Crystal record: Hg4Mg8TeS7Se4 (P3m1)

Hg4Mg8TeS7Se4 was modelled from HgZn2S2Se (P3m1; itself made from ZnS by substitution) by replacing Zn by Mg, then replacing 12.5% of the S by Te in an ordered pattern.

The geometry is from PBEsol (Quantum ESPRESSO, 40 Ry cutoff) under symmetry constraints. Single-point runs followed with the hybrid HSE06 (VASP). Values from the machine-learned potential MACE-MPA-0 follow a separate relaxation.

Computing times, on virtual CPUs of a shared Intel Xeon server
Method | k-points | One run
PBEsol (Quantum ESPRESSO) | 3×3×2 | 3 min on 8 CPUs
r2SCAN (VASP) | 3×3×2 | not given
HSE06 (VASP) | 2×2×1 | not given
MACE-MPA-0 | n/a | under 1 s on 1 CPU
One run is the wall time to compute the 24-atom cell from scratch, at fixed geometry with those k-points, plus any analysis of its bands, orbitals and charges, which differs between methods.

Spin-orbit coupling is left out of the properties listed below, though the crystal holds Hg and Te. The formation energy's elemental references include the S8 molecule.

Method | Band gap (eV) | Formation energy (eV/atom) | Volume per atom (Å³) | Bulk modulus (GPa)
PBEsol | 0.57 | −0.921 | 25.36 | n/a
HSE06 | 1.57 | n/a | n/a | n/a
MACE-MPA-0 | n/a | −0.924 | 26.62 | 46

In PBEsol the gap is direct in this ordered cell; the valence edge is mainly Se p.

At 0 K, MACE-MPA-0 finds no imaginary vibration at the zone centre.

data_Hg4Mg8TeS7Se4
_symmetry_space_group_name_H-M 'P3m1'
_symmetry_Int_Tables_number 156
_cell_length_a 8.328
_cell_length_b 8.328
_cell_length_c 10.133
_cell_angle_alpha 90
_cell_angle_beta 90
_cell_angle_gamma 120
loop_
_atom_site_label
_atom_site_fract_x
_atom_site_fract_y
_atom_site_fract_z
Te1 0 0 0.2532
S1 0.0013 0.5007 0.2672
S2 0.3378 0.1689 0.5857
S3 0.3333 0.6667 0.5739
Mg1 0.3554 0.1777 0.3434
Mg2 0.3333 0.6667 0.3329
Mg3 0.1682 0.3365 0.6468
Mg4 0.6667 0.3333 0.662
Se1 0.1726 0.3452 0.9013
Se2 0.6667 0.3333 0.9159
Hg1 0 0 0.9775
Hg2 0.0003 0.5002 0.0172